Tetragonal SmPd2Al2 from first principles

This crystal was derived from SmPd2Ga2 (I4/mmm) by replacing Ga by Al.

Method
Structure relaxed by PBE in the program VASP. Also run on that structure: all-electron PBEsol (FLEUR). Relaxed separately: the machine-learned potential SevenNet-0.

Computing times, on virtual CPUs of a shared server
Method | k-points | One run
PBE (VASP) | 9×9×9 | not given
PBEsol (FLEUR) | 9×9×9 | 21 min on 2 CPUs
SevenNet-0 | n/a | under 1 s on 1 CPU
One run is the wall time to compute the 5-atom cell from scratch, at fixed geometry with those k-points, plus any analysis of its bands, orbitals and charges, which differs between methods.

The density of states is a broadened average over interpolated bands, and can be 20% or more from the value at the Fermi level itself. PBE: Without U the 4f levels lie too near the Fermi level. PBEsol: The open 4f shell is treated as ordinary bands, which puts it at or too near the Fermi level, so gaps aren't realistic. The spins were started parallel, and another order may lie lower.

Structure
data_SmPd2Al2
_symmetry_space_group_name_H-M 'I4/mmm'
_symmetry_Int_Tables_number 139
_cell_length_a 4.353
_cell_length_b 4.353
_cell_length_c 10.462
_cell_angle_alpha 90
_cell_angle_beta 90
_cell_angle_gamma 90
loop_
_atom_site_label
_atom_site_fract_x
_atom_site_fract_y
_atom_site_fract_z
Al1 0 0 0.3699
Pd1 0 0.5 0.25
Sm1 0 0 0

Stability
At 0 K, SevenNet-0 finds no imaginary vibration in a supercell of 40 atoms.

Properties
Formation energy (eV/atom): PBE gives −0.754, SevenNet-0 gives −0.875
Spin moment per atom (μB): PBE gives 1.20, PBEsol gives 1.20
Volume per atom (Å³): PBE gives 19.82, SevenNet-0 gives 19.27
Bulk modulus (GPa): SevenNet-0 gives 116
Density of states at E_F (states/eV per atom): PBE gives 2.00, PBEsol gives 2.41

It has no band gap in PBE, and the states at the Fermi level are mainly Sm f.